Relaxed structures: K2NaLiTeSe

In K2NaLiTeSe, every Na atom was replaced by Ag or In. Each began in the structure of K2NaLiTeSe, and the atoms and the lattice relaxed within its symmetry.

K2NaLiTeSe (I212121), relaxed in HSE06 (our DFT code):
{"group": "I2_12_12_1", "cell": {"a": 6.786, "b": 6.848, "c": 15.493}, "sites": [["K", "4c", 0, 0.25, 0.1759], ["K", "4c", 0, 0.25, 0.6671], ["Li", "4b", 0.25, 0.0172, 0.5], ["Na", "4b", 0.25, 0.49, 0.5], ["Se", "4c", 0, 0.25, 0.4005], ["Te", "4c", 0, 0.25, 0.8907]]}

K2NaLiTeSe (I212121), relaxed in LDA (SIESTA):
{"group": "I2_12_12_1", "cell": {"a": 6.599, "b": 6.651, "c": 15.081}, "sites": [["K", "4c", 0, 0.25, 0.1667], ["K", "4c", 0, 0.25, 0.6761], ["Li", "4b", 0.25, 0.0133, 0], ["Na", "4b", 0.25, 0.4889, 0], ["Se", "4c", 0, 0.25, 0.8969], ["Te", "4c", 0, 0.25, 0.3892]]}

K2AgLiTeSe (I212121), relaxed in PBEsol (our DFT code):
{"group": "I2_12_12_1", "cell": {"a": 6.504, "b": 6.54, "c": 15.243}, "sites": [["Ag", "4b", 0.25, 0.4883, 0], ["K", "4c", 0, 0.25, 0.1674], ["K", "4c", 0, 0.25, 0.6681], ["Li", "4b", 0.25, 0.0252, 0], ["Se", "4c", 0, 0.25, 0.8998], ["Te", "4c", 0, 0.25, 0.3967]]}

K2AgLiTeSe (I212121), relaxed in HSE06 (our DFT code):
{"group": "I2_12_12_1", "cell": {"a": 6.614, "b": 6.653, "c": 15.403}, "sites": [["Ag", "4b", 0.25, 0.4904, 0], ["K", "4c", 0, 0.25, 0.1669], ["K", "4c", 0, 0.25, 0.6685], ["Li", "4b", 0.25, 0.0251, 0], ["Se", "4c", 0, 0.25, 0.9007], ["Te", "4c", 0, 0.25, 0.3959]]}

K2AgLiTeSe (I212121), relaxed in LDA (SIESTA):
{"group": "I2_12_12_1", "cell": {"a": 6.414, "b": 6.452, "c": 14.925}, "sites": [["Ag", "4b", 0.25, 0.4876, 0.5], ["K", "4c", 0, 0.25, 0.1686], ["K", "4c", 0, 0.25, 0.6667], ["Li", "4b", 0.25, 0.0235, 0.5], ["Se", "4c", 0, 0.25, 0.396], ["Te", "4c", 0, 0.25, 0.8944]]}

K2InLiTeSe (I212121), unstable to distortion according to a learned potential, relaxed in PBEsol (our DFT code):
{"group": "I2_12_12_1", "cell": {"a": 6.546, "b": 6.553, "c": 17.246}, "sites": [["In", "4a", 0.1691, 0.5, 0.75], ["K", "4c", 0, 0.25, 0.0798], ["K", "4c", 0, 0.25, 0.5734], ["Li", "4a", 0.2415, 0, 0.25], ["Se", "4c", 0, 0.25, 0.892], ["Te", "4c", 0, 0.25, 0.3404]]}

K2InLiTeSe (I212121), unstable to distortion according to a learned potential, relaxed in HSE06 (our DFT code):
{"group": "I2_12_12_1", "cell": {"a": 6.579, "b": 6.647, "c": 17.745}, "sites": [["In", "4a", 0.1643, 0.5, 0.25], ["K", "4c", 0, 0.25, 0.0757], ["K", "4c", 0, 0.25, 0.578], ["Li", "4a", 0.2325, 0, 0.75], ["Se", "4c", 0, 0.25, 0.3929], ["Te", "4c", 0, 0.25, 0.8374]]}

K2InLiTeSe (I212121), unstable to distortion according to a learned potential, relaxed in LDA (SIESTA):
{"group": "I2_12_12_1", "cell": {"a": 6.441, "b": 6.462, "c": 16.925}, "sites": [["In", "4b", 0.25, 0.4194, 0], ["K", "4c", 0, 0.25, 0.1788], ["K", "4c", 0, 0.25, 0.6697], ["Li", "4b", 0.25, 0.0074, 0.5], ["Se", "4c", 0, 0.25, 0.8564], ["Te", "4c", 0, 0.25, 0.4055]]}

K2InLiTeSe (I212121), held on the lattice of K2NaLiTeSe, relaxed in r2SCAN (our DFT code):
{"group": "I2_12_12_1", "cell": {"a": 6.785, "b": 6.846, "c": 15.444}, "sites": [["In", "4b", 0.25, 0.4286, 0], ["K", "4c", 0, 0.25, 0.1841], ["K", "4c", 0, 0.25, 0.6575], ["Li", "4b", 0.25, 0.0118, 0], ["Se", "4c", 0, 0.25, 0.857], ["Te", "4c", 0, 0.25, 0.409]]}

K2InLiTeSe (I212121), held on the lattice of K2NaLiTeSe, relaxed in PBEsol (our DFT code):
{"group": "I2_12_12_1", "cell": {"a": 6.713, "b": 6.771, "c": 15.391}, "sites": [["In", "4b", 0.25, 0.4287, 0], ["K", "4c", 0, 0.25, 0.1845], ["K", "4c", 0, 0.25, 0.6581], ["Li", "4b", 0.25, 0.0132, 0], ["Se", "4c", 0, 0.25, 0.8583], ["Te", "4c", 0, 0.25, 0.4096]]}

K2InLiTeSe (I212121), held on the lattice of K2NaLiTeSe, relaxed in HSE06 (our DFT code):
{"group": "I2_12_12_1", "cell": {"a": 6.786, "b": 6.848, "c": 15.494}, "sites": [["In", "4b", 0.25, 0.4267, 0.5], ["K", "4c", 0, 0.25, 0.1584], ["K", "4c", 0, 0.25, 0.685], ["Li", "4b", 0.25, 0.007, 0.5], ["Se", "4c", 0, 0.25, 0.3573], ["Te", "4c", 0, 0.25, 0.9096]]}

K2InLiTeSe (I212121), held on the lattice of K2NaLiTeSe, relaxed in LDA (SIESTA):
{"group": "I2_12_12_1", "cell": {"a": 6.601, "b": 6.652, "c": 15.082}, "sites": [["In", "4b", 0.25, 0.4266, 0.5], ["K", "4c", 0, 0.25, 0.1555], ["K", "4c", 0, 0.25, 0.684], ["Li", "4b", 0.25, 0.0138, 0.5], ["Se", "4c", 0, 0.25, 0.3546], ["Te", "4c", 0, 0.25, 0.9073]]}
